Relaxed structures: Sb

In pure Sb, a fraction x of the Sb atoms was replaced by As. Every composition used one cell of 4 atoms, and the atoms and the lattice relaxed.

Sb (R-3m), relaxed in LDA (VASP):
{"group": "R-3m", "cell": {"a": 4.309, "c": 10.977}, "sites": [["Sb", "6c", 0, 0, 0.264]]}

Sb3As (R3m), relaxed in LDA (VASP):
{"group": "R3m", "cell": {"a": 4.178, "c": 21.395}, "sites": [["As", "3a", 0, 0, 0.8671], ["Sb", "3a", 0, 0, 0.138], ["Sb", "3a", 0, 0, 0.3679], ["Sb", "3a", 0, 0, 0.627]]}

SbAs (R3m), relaxed in LDA (VASP):
{"group": "R3m", "cell": {"a": 4.044, "c": 10.438}, "sites": [["As", "3a", 0, 0, 0.7341], ["Sb", "3a", 0, 0, 0.2659]]}

SbAs3 (R3m), relaxed in LDA (VASP):
{"group": "R3m", "cell": {"a": 3.911, "c": 20.4}, "sites": [["As", "3a", 0, 0, 0.3608], ["As", "3a", 0, 0, 0.6341], ["As", "3a", 0, 0, 0.8716], ["Sb", "3a", 0, 0, 0.1334]]}

As (R-3m), relaxed in LDA (VASP):
{"group": "R-3m", "cell": {"a": 3.772, "c": 9.996}, "sites": [["As", "6c", 0, 0, 0.2694]]}
